Magnetic moments of Hf2V2Pd4Si7 (I4/mmm)

The starting structure is that of Hf4Ni4Si7 (I4/mmm), with the Hf on one of its sites replaced by V, and Ni replaced by Pd.

VASP relaxed the atoms and the lattice in PBE, with PBE PAW potentials (Si, V_pv, Pd, Hf_pv), a 520 eV cutoff, Gaussian smearing of 0.1 eV and 5×5×5 k-points along the computed cell's own vectors. The spins are collinear and spin–orbit coupling is left out, so no moment has an orbital part. An atom's moment is the part within a sphere round it, so the atoms' moments needn't add up to the cell's. In a test, a search of spin orders like the one below ended with antiparallel spins for three in four known antiferromagnets, and with parallel ones for seven in eight ferromagnets.

Computing times, on virtual CPUs of a shared server
Method | k-points | Work | Runs | Total CPU time
PBE (VASP) | 5×5×5 | 1 cell of 30 atoms, relaxed | 7 | 16 h
A total includes any relaxation, mostly from another method's geometry, and further runs for band edges, spin states, other properties or references, whose cells and meshes can differ.

The PBE formation energy is against the pure elements, each relaxed by the same method, and has no fitted corrections. In a test on known compounds, such values lay typically 0.05 eV per atom from measured enthalpies, and over 0.18 in one case of ten. It doesn't show whether the crystal is stable against other compounds.

The crystal is tetragonal (I4/mmm). Its 30-atom cell in JSON:
{"lattice_angstrom": [[-6.5449, 6.5449, 2.6458], [6.5449, -6.5449, 2.6458], [6.5449, 6.5449, -2.6458]], "species": ["Si", "Si", "Si", "Si", "Si", "Si", "Si", "Si", "Si", "Si", "Si", "Si", "Si", "Si", "V", "V", "V", "V", "Pd", "Pd", "Pd", "Pd", "Pd", "Pd", "Pd", "Pd", "Hf", "Hf", "Hf", "Hf"], "fractional": [[0.5, 0.0899, 0.5899], [0.5, 0.9101, 0.4101], [0.9101, 0.5, 0.4101], [0.0899, 0.5, 0.5899], [0.7376, 0.7376, 0.0], [0.2624, 0.2624, 0.0], [0.3097, 0.3097, 0.6194], [0.6903, 0.6903, 0.3806], [0.6903, 0.3097, 0.0], [0.3097, 0.6903, 0.0], [0.0, 0.2828, 0.2828], [0.0, 0.7172, 0.7172], [0.7172, 0.0, 0.7172], [0.2828, 0.0, 0.2828], [0.5, 0.3254, 0.8254], [0.5, 0.6746, 0.1746], [0.6746, 0.5, 0.1746], [0.3254, 0.5, 0.8254], [0.3997, 0.8997, 0.7994], [0.1003, 0.6003, 0.2006], [0.1003, 0.8997, 0.5], [0.3997, 0.6003, 0.5], [0.6003, 0.3997, 0.5], [0.8997, 0.1003, 0.5], [0.8997, 0.3997, 0.7994], [0.6003, 0.1003, 0.2006], [0.13, 0.13, 0.26], [0.87, 0.87, 0.74], [0.87, 0.13, 0.0], [0.13, 0.87, 0.0]]}

Spin moments in μB, in the same order of atoms:
PBE: 0.00 0.00 0.00 0.00 −0.01 −0.01 −0.01 −0.01 −0.01 −0.01 0.00 0.00 0.00 0.00 0.28 0.28 0.28 0.28 0.00 0.00 0.00 0.00 0.00 0.00 0.00 0.00 0.00 0.00 0.00 0.00

Net spin moment of the 30-atom cell: PBE gives 1.21 μB
Formation energy: PBE gives −0.498 eV/atom
Volume: PBE gives 15.11 Å³ per atom

In PBE the state given has parallel spins, and no gap or one of under 0.1 eV. Its spins started with sizes of 2.5 μB on V. The crystal was first relaxed from a start with parallel spins, and two other patterns of signs were then tried at that geometry. The lower lay 1 meV per atom of V below the first state, so it was relaxed in its turn and is the one given. The first had no atom with a moment of 0.1 μB or more, with a net moment of 0.01 μB for this cell. So small a difference leaves the true order open. The relaxation kept the symmetry of the atoms and their starting spins. Any distortions of under 0.02 Å were then averaged out.